Relaxed structures: Ti2Mo6CN3

One point defect at a time was put into Ti2Mo6CN3: Mo-on-Ti antisite; O interstitial. The perfect cell has 36 atoms. Its lattice was held, and the atoms relaxed.

Ti2Mo6CN3 (C2), relaxed in r2SCAN+D3(BJ)-ATM:
{"group": "C2", "cell": {"a": 5.996, "b": 7.921, "c": 6.019, "beta": 90.0}, "sites": [["C", "2b", 0, 0, 0.5], ["Mo", "2a", 0, 0.2348, 0], ["Mo", "2a", 0, 0.7654, 0], ["Mo", "4c", 0.2432, 0.9852, 0.2463], ["Mo", "4c", 0.2432, 0.0147, 0.7538], ["N", "2a", 0, 0.5001, 0], ["N", "4c", 0.25, 0.7499, 0.7484], ["Ti", "2b", 0, 0.2629, 0.5], ["Ti", "2b", 0, 0.7372, 0.5]]}

A neutral Mo-on-Ti antisite in Ti2Mo6CN3 (C2), 36-atom cell, relaxed in r2SCAN:
36
Lattice="3.0034 -3.9712 6.0317 3.0034 3.9712 6.0317 -6.0068 0 6.0317" pbc="T T T"
C -0.003 0 3.019
N 1.489 -1.998 4.523
Mo 1.472 0.1 4.538
Mo -1.458 -0.118 4.554
Mo 0 -1.849 6.032
N -3.005 0.006 6.03
Mo 0 1.882 6.032
Mo 3.001 2.108 6.036
Mo 1.552 -3.852 7.513
N -1.489 -1.998 7.54
Mo -4.539 -0.114 7.536
Mo 1.458 -0.118 7.51
Mo -1.472 0.1 7.526
N 1.502 1.987 7.551
Mo -3.003 -1.893 9.048
C 0.003 0 9.044
Ti -3.003 1.904 9.048
Ti 3.022 1.894 9.033
Ti 0.005 2.081 9.044
Ti -0.019 -2.077 9.062
Ti 2.999 -1.89 9.051
N 1.502 -1.984 10.544
N -1.5 1.983 10.546
Mo -1.541 -3.865 10.594
Mo -1.468 -0.114 10.559
Mo 4.54 -0.135 10.587
Mo 1.451 0.119 10.582
Mo -2.995 -2.098 12.041
Mo 0.003 -1.863 12.059
N -3.001 0.006 12.065
N 3.003 0.017 12.063
Mo -0.009 1.873 12.086
Mo 1.467 -0.135 13.54
Mo -1.462 0.107 13.533
N -1.503 -1.988 13.58
C 0 0.006 15.079

A neutral Mo-on-Ti antisite in Ti2Mo6CN3 (C2), 36-atom cell, relaxed in PBEsol:
36
Lattice="2.9814 -3.9604 5.9878 2.9814 3.9604 5.9878 -5.9627 0 5.9878" pbc="T T T"
C -0.003 0 2.997
N 1.48 -1.989 4.489
Mo -1.449 -0.092 4.52
Mo 1.464 0.081 4.504
Mo 0 -1.866 5.988
N -2.983 0.004 5.987
Mo 0 1.893 5.988
Mo 2.979 2.084 5.991
Mo 1.535 -3.863 7.461
N -1.48 -1.989 7.487
Mo -4.502 -0.091 7.481
Mo 1.449 -0.092 7.456
Mo -1.464 0.081 7.471
N 1.49 1.983 7.496
Ti -0.018 -2.063 8.997
Mo -2.981 -1.904 8.982
Ti 2.979 -1.894 8.986
C 0.003 0 8.978
Ti -2.981 1.903 8.982
Ti 2.999 1.897 8.966
Ti 0.002 2.066 8.978
Mo -1.526 -3.873 10.514
N 1.491 -1.977 10.467
Mo -1.46 -0.091 10.482
Mo 4.504 -0.109 10.507
Mo 1.446 0.098 10.503
N -1.488 1.979 10.471
Mo -2.974 -2.078 11.955
Mo 0.002 -1.876 11.972
N -2.98 0.004 11.977
N 2.981 0.014 11.976
Mo -0.007 1.883 11.996
Mo 1.459 -0.109 13.444
Mo -1.456 0.088 13.437
N -1.494 -1.982 13.48
C 0 -0.002 14.969

A neutral Mo-on-Ti antisite in Ti2Mo6CN3 (C2), 36-atom cell, relaxed in r2SCAN+D3(BJ)-ATM:
36
Lattice="2.9981 -3.9606 6.0195 2.9981 3.9606 6.0195 -5.9961 0 6.0195" pbc="T T T"
C -0.003 0 3.013
N 1.486 -1.992 4.514
Mo -1.457 -0.12 4.542
Mo 1.47 0.104 4.526
Mo 0 -1.841 6.019
N -3 0.005 6.018
N 3 0.005 6.021
Mo 0 1.874 6.019
Mo 2.995 2.104 6.023
Mo 1.548 -3.839 7.5
N -1.486 -1.992 7.525
Mo -4.53 -0.115 7.521
Mo 1.457 -0.12 7.497
Mo -1.47 0.104 7.513
N 1.499 1.982 7.536
Ti -0.019 -2.075 9.043
Mo -2.998 -1.884 9.029
Ti 2.994 -1.882 9.032
C 0.003 0 9.026
Ti -2.998 1.895 9.029
Ti 3.017 1.886 9.015
Ti 0.004 2.079 9.026
N 1.499 -1.979 10.523
Mo -1.466 -0.115 10.537
N -1.497 1.978 10.525
Mo -1.537 -3.852 10.57
Mo 4.531 -0.138 10.564
Mo 1.45 0.122 10.559
Mo -2.99 -2.095 12.017
Mo 0.003 -1.857 12.035
N 2.998 0.018 12.039
Mo -0.008 1.865 12.061
Mo 1.466 -0.138 13.514
Mo -1.461 0.109 13.508
N -1.501 -1.983 13.553
C 0 0.006 15.049

A neutral O interstitial in Ti2Mo6CN3 (C2), 36-atom cell, relaxed in r2SCAN:
37
Lattice="3.0034 -3.9712 6.0317 3.0034 3.9712 6.0317 -6.0068 0 6.0317" pbc="T T T"
C -0.012 -0.001 3.01
N 1.506 -1.98 4.499
Mo -1.448 -0.11 4.572
Mo 1.363 0.127 4.608
Mo 2.989 -2.103 6.03
Mo 0 -1.873 6.028
Mo 0 1.851 6.028
Mo 2.999 2.117 6.024
N -3.007 0.009 6.055
Mo -4.645 -0.139 7.438
Mo -1.363 0.127 7.449
Mo 1.548 -3.849 7.495
Mo 1.448 -0.11 7.485
N 1.496 1.991 7.544
N -1.506 -1.98 7.558
Ti 0.017 -2.079 9.045
Ti -3.003 -1.983 9.044
Ti 3.001 -1.892 9.038
O -3.003 -0.001 9.044
C 0.012 -0.001 9.047
Ti 2.987 1.892 9.043
Ti -3.003 1.982 9.044
Ti 0.003 2.079 9.051
N 1.507 -1.98 10.544
N -1.511 1.973 10.535
Mo -1.55 -3.868 10.599
Mo 4.555 -0.108 10.578
Mo 1.455 0.122 10.594
Mo -1.361 -0.139 10.651
N -3 0.009 12.034
Mo 0.005 -1.854 12.065
N 3.003 -0.011 12.06
Mo 0.015 1.869 12.059
Mo 1.452 -0.108 13.543
Mo -1.453 0.103 13.521
N -1.492 -1.998 13.585
C 0 0.001 15.076

A neutral O interstitial in Ti2Mo6CN3 (C2), 36-atom cell, relaxed in PBEsol:
37
Lattice="2.9814 -3.9604 5.9878 2.9814 3.9604 5.9878 -5.9627 0 5.9878" pbc="T T T"
C -0.015 -0.001 2.99
N 1.492 -1.977 4.472
Mo -1.441 -0.086 4.536
Mo 1.37 0.102 4.565
Mo 2.971 -2.078 5.986
Mo 0 -1.893 5.985
N -2.984 0.011 6
Mo 0 1.86 5.985
Mo 2.978 2.095 5.982
Mo 1.535 -3.865 7.444
Mo -4.595 -0.111 7.396
Mo 1.441 -0.086 7.433
Mo -1.37 0.102 7.404
N -1.492 -1.977 7.497
N 1.486 1.984 7.491
Ti 0.013 -2.064 8.981
Ti -2.981 -1.975 8.978
Ti 2.978 -1.897 8.973
O -2.981 0.001 8.979
C 0.015 -0.001 8.979
Ti 2.968 1.896 8.976
Ti -2.981 1.975 8.979
Ti 0.003 2.063 8.984
Mo -1.535 -3.879 10.52
N 1.495 -1.976 10.466
Mo 4.516 -0.083 10.5
Mo 1.446 0.095 10.513
N -1.496 1.972 10.462
Mo -1.368 -0.111 10.561
Mo 0.004 -1.865 11.975
N -2.979 0.011 11.957
N 2.981 -0.018 11.972
Mo 0.011 1.883 11.97
Mo 1.447 -0.083 13.445
Mo -1.446 0.081 13.425
N -1.485 -1.989 13.483
C 0 0.001 14.966

A neutral O interstitial in Ti2Mo6CN3 (C2), 36-atom cell, relaxed in r2SCAN+D3(BJ)-ATM:
37
Lattice="2.9981 -3.9606 6.0195 2.9981 3.9606 6.0195 -5.9961 0 6.0195" pbc="T T T"
C -0.012 -0.001 3.004
N 1.503 -1.974 4.49
Mo -1.447 -0.112 4.56
Mo 1.362 0.131 4.597
Mo 2.984 -2.099 6.018
Mo 0 -1.867 6.016
N -3.001 0.008 6.043
Mo 0 1.845 6.016
Mo 2.994 2.112 6.012
Mo -4.635 -0.141 7.425
Mo -1.362 0.131 7.436
Mo 1.544 -3.836 7.481
N -1.503 -1.974 7.542
Mo 1.447 -0.112 7.472
N 1.494 1.986 7.53
Ti 0.015 -2.077 9.027
Ti -2.998 -1.978 9.026
Ti 2.995 -1.884 9.02
O -2.998 -0.001 9.026
C 0.012 -0.001 9.028
Ti 2.983 1.883 9.025
Ti -2.998 1.976 9.026
Ti 0.003 2.077 9.032
N 1.504 -1.975 10.522
N -1.508 1.968 10.513
Mo -1.546 -3.855 10.576
Mo -1.362 -0.141 10.627
Mo 4.545 -0.109 10.554
Mo 1.454 0.125 10.571
Mo 0.004 -1.848 12.04
N -2.995 0.008 12.009
N 2.998 -0.011 12.036
Mo 0.014 1.861 12.034
Mo 1.451 -0.109 13.517
Mo -1.452 0.106 13.495
N -1.49 -1.993 13.558
C 0 0.001 15.045
